Relaxed structures: Ni3Si

In Ni3Si, one Ni atom in 18 was replaced by Al, Fe or Pt. All runs used one cell of 24 atoms, in which the atoms and the lattice relaxed.

Ni3Si (P63/mmc), relaxed in r2SCAN:
{"group": "P6_3/mmc", "cell": {"a": 4.934, "c": 3.954}, "sites": [["Ni", "6h", 0.1681, 0.3362, 0.75], ["Si", "2c", "1/3", "2/3", 0.25]]}

Ni3Si (P63/mmc), relaxed in PBEsol:
{"group": "P6_3/mmc", "cell": {"a": 4.93, "c": 3.949}, "sites": [["Ni", "6h", 0.1679, 0.3358, 0.75], ["Si", "2c", "1/3", "2/3", 0.25]]}

Ni3Si (P63/mmc), relaxed in HSE06:
{"group": "P6_3/mmc", "cell": {"a": 4.932, "c": 3.947}, "sites": [["Ni", "6h", 0.1687, 0.3375, 0.25], ["Si", "2d", "1/3", "2/3", 0.75]]}

Al substituting for Ni in Ni3Si (P63/mmc), 1 in 18, relaxed in r2SCAN:
24
Lattice="-4.9834 0 -3.9893 2.4937 4.2494 -3.9918 2.4937 -4.2494 -3.9918" pbc="T T T"
Ni 0.013 -1.401 -8.995
Ni -1.246 0.709 -8.954
Ni 1.284 0.82 -8.965
Si -0.004 -2.893 -7.071
Ni -2.49 -2.855 -6.983
Ni -1.261 -0.771 -6.961
Ni 1.257 -0.751 -6.987
Ni 3.717 -0.71 -7.016
Si -2.49 1.414 -6.983
Ni -0.004 1.399 -6.963
Ni -1.22 3.539 -6.953
Si 2.502 1.357 -6.898
Ni 1.213 -3.429 -5.004
Si -2.611 -1.429 -4.967
Si 2.614 -1.429 -5.011
Al 0.002 -1.283 -4.989
Ni -3.734 0.709 -5.013
Ni -1.293 0.725 -5.003
Ni 1.297 0.725 -4.974
Si 0.002 2.831 -4.989
Ni 2.484 2.848 -4.974
Ni -1.254 -0.751 -2.99
Ni 1.264 -0.771 -3.016
Ni 0.007 1.399 -3.014

Al substituting for Ni in Ni3Si (P63/mmc), 1 in 18, relaxed in PBEsol:
24
Lattice="-4.9784 0 -3.9834 2.492 4.2479 -3.9869 2.492 -4.2479 -3.9869" pbc="T T T"
Ni 0.015 -1.4 -8.982
Ni 1.283 0.815 -8.954
Ni -1.24 0.707 -8.942
Si -0.004 -2.894 -7.064
Ni -2.487 -2.852 -6.974
Ni -1.256 -0.767 -6.953
Ni 1.257 -0.748 -6.978
Ni 3.718 -0.709 -7.006
Si -2.487 1.414 -6.974
Ni 0 1.398 -6.954
Si 2.5 1.354 -6.887
Ni -1.221 3.538 -6.945
Ni 1.213 -3.433 -4.997
Si -2.612 -1.43 -4.961
Si 2.616 -1.43 -5.003
Al 0.002 -1.281 -4.982
Ni -3.733 0.707 -5.006
Ni -1.29 0.725 -4.999
Ni 1.295 0.725 -4.965
Si 0.002 2.831 -4.982
Ni 2.481 2.848 -4.969
Ni 1.261 -0.767 -3.011
Ni -1.252 -0.748 -2.987
Ni 0.004 1.398 -3.01

Al substituting for Ni in Ni3Si (P63/mmc), 1 in 18, relaxed in HSE06:
24
Lattice="-4.9814 0 -3.9937 2.4961 4.237 -4.0003 2.4961 -4.237 -4.0003" pbc="T T T"
Ni 0.021 -1.397 -9.02
Ni -1.249 0.706 -8.964
Ni 1.295 0.857 -8.969
Si -0.002 -2.892 -7.097
Ni -2.486 -2.854 -6.994
Ni -1.259 -0.787 -6.965
Ni 1.256 -0.759 -6.997
Ni 3.706 -0.704 -7.039
Si -2.486 1.41 -6.994
Ni -0.011 1.395 -6.964
Ni -1.201 3.533 -6.956
Si 2.507 1.345 -6.898
Ni 1.21 -3.38 -5.027
Si -2.632 -1.435 -4.967
Si 2.641 -1.435 -5.028
Al 0.004 -1.253 -4.998
Ni -3.723 0.706 -5.025
Ni -1.301 0.718 -5.009
Ni 1.31 0.718 -4.986
Si 0.004 2.819 -4.998
Ni 2.484 2.84 -4.976
Ni -1.247 -0.759 -2.998
Ni 1.268 -0.787 -3.03
Ni 0.02 1.395 -3.031

Fe substituting for Ni in Ni3Si (P63/mmc), 1 in 18, spin-polarized, relaxed in r2SCAN:
24
Lattice="-4.9589 0 -3.9778 2.4824 4.2629 -3.9815 2.4824 -4.2629 -3.9815" pbc="T T T"
Ni 0.009 -1.415 -8.963
Ni -1.24 0.711 -8.932
Ni 1.272 0.776 -8.943
Si -0.001 -2.888 -7.038
Ni -2.477 -2.847 -6.964
Ni 1.248 -0.737 -6.961
Ni 3.707 -0.711 -6.988
Si -2.477 1.423 -6.964
Ni 0.004 1.422 -6.95
Ni -1.251 -0.751 -6.944
Si 2.488 1.375 -6.894
Ni -1.22 3.552 -6.944
Ni 1.215 -3.487 -4.989
Si -2.554 -1.429 -4.957
Fe 0.002 -1.351 -4.975
Si 2.559 -1.429 -4.994
Ni -3.714 0.711 -4.996
Ni -1.268 0.726 -4.99
Ni 1.273 0.726 -4.96
Si 0.002 2.84 -4.975
Ni 2.479 2.848 -4.969
Ni 1.256 -0.751 -3.007
Ni -1.243 -0.737 -2.99
Ni 0 1.422 -3

Fe substituting for Ni in Ni3Si (P63/mmc), 1 in 18, spin-polarized, relaxed in PBEsol:
24
Lattice="-4.9219 0 -3.9653 2.4568 4.2789 -3.9601 2.4568 -4.2789 -3.9601" pbc="T T T"
Ni -0.009 -1.435 -8.917
Ni -1.243 0.712 -8.907
Ni 1.24 0.721 -8.919
Si -0.004 -2.874 -6.969
Ni -2.464 -2.837 -6.935
Ni -1.239 -0.719 -6.928
Ni 1.221 -0.711 -6.932
Ni 3.675 -0.717 -6.934
Si -2.464 1.428 -6.935
Ni 0.005 1.446 -6.938
Si 2.454 1.405 -6.895
Ni -1.225 3.562 -6.931
Fe -0.003 -1.437 -4.952
Si 2.461 -1.424 -4.956
Ni -3.686 0.712 -4.963
Ni -1.239 0.722 -4.964
Si -0.003 2.848 -4.952
Ni 1.21 -3.558 -4.945
Si -2.468 -1.424 -4.949
Ni 1.232 0.722 -4.94
Ni 2.459 2.844 -4.948
Ni -1.228 -0.711 -2.972
Ni 1.232 -0.719 -2.976
Ni -0.012 1.446 -2.967

Pt substituting for Ni in Ni3Si (P63/mmc), 1 in 18, relaxed in r2SCAN:
24
Lattice="-4.9767 0 -3.9935 2.4747 4.3205 -3.9766 2.4747 -4.3205 -3.9766" pbc="T T T"
Ni 1.213 0.648 -9.007
Ni -1.269 0.734 -8.973
Ni -0.013 -1.462 -8.943
Si -0.02 -2.931 -7.015
Ni -2.5 -2.849 -6.975
Ni -1.285 -0.676 -7.019
Ni 1.284 -0.677 -7.003
Si -2.5 1.446 -6.975
Ni 0.02 1.47 -6.999
Ni -1.271 3.56 -6.998
Ni 3.723 -0.761 -6.935
Si 2.472 1.389 -6.917
Pt -0.011 -1.467 -4.978
Si -2.555 -1.443 -4.99
Si 2.532 -1.443 -4.966
Ni -3.731 0.734 -4.977
Ni -1.265 0.778 -5.005
Ni 1.242 0.778 -4.951
Si -0.011 2.869 -4.978
Ni 2.465 2.859 -4.989
Ni 1.239 -3.672 -4.926
Ni -1.307 -0.677 -2.952
Ni -0.043 1.47 -2.957
Ni 1.263 -0.676 -2.937

Pt substituting for Ni in Ni3Si (P63/mmc), 1 in 18, relaxed in PBEsol:
24
Lattice="-4.9718 0 -3.9866 2.473 4.3145 -3.9706 2.473 -4.3145 -3.9706" pbc="T T T"
Ni -1.265 0.731 -8.958
Ni 1.212 0.651 -8.989
Ni -0.013 -1.457 -8.93
Si -0.019 -2.926 -7.003
Ni -2.497 -2.849 -6.963
Ni -1.282 -0.677 -7.005
Ni 1.28 -0.677 -6.991
Si -2.497 1.443 -6.963
Ni 0.018 1.465 -6.986
Ni -1.269 3.558 -6.984
Ni 3.721 -0.757 -6.926
Si 2.471 1.388 -6.908
Pt -0.011 -1.462 -4.97
Si -2.551 -1.442 -4.981
Si 2.53 -1.442 -4.958
Ni -3.728 0.731 -4.969
Ni -1.262 0.775 -4.995
Si -0.011 2.866 -4.97
Ni 2.464 2.857 -4.981
Ni 1.24 -3.663 -4.921
Ni 1.241 0.775 -4.945
Ni -0.04 1.465 -2.954
Ni -1.302 -0.677 -2.949
Ni 1.26 -0.677 -2.935

Pt substituting for Ni in Ni3Si (P63/mmc), 1 in 18, relaxed in HSE06:
24
Lattice="-4.9798 0 -3.9989 2.4592 4.3256 -3.9607 2.4592 -4.3256 -3.9607" pbc="T T T"
Ni 1.198 0.636 -9.011
Ni -1.298 0.74 -8.954
Ni -0.031 -1.474 -8.909
Si -0.041 -2.942 -7.005
Ni -2.515 -2.837 -6.966
Ni -1.303 -0.668 -7.003
Ni 1.274 -0.659 -6.982
Si -2.515 1.448 -6.966
Ni 0.028 1.486 -6.996
Ni -1.293 3.542 -7.005
Ni 3.701 -0.784 -6.89
Si 2.449 1.383 -6.889
Pt -0.026 -1.482 -4.967
Si -2.567 -1.443 -4.994
Ni -3.733 0.74 -4.978
Ni -1.271 0.783 -5.009
Si -0.026 2.871 -4.967
Ni 2.439 2.851 -4.986
Ni 1.21 -3.689 -4.883
Si 2.516 -1.443 -4.94
Ni 1.22 0.783 -4.925
Ni -1.326 -0.659 -2.952
Ni 1.252 -0.668 -2.931
Ni -0.079 1.486 -2.937
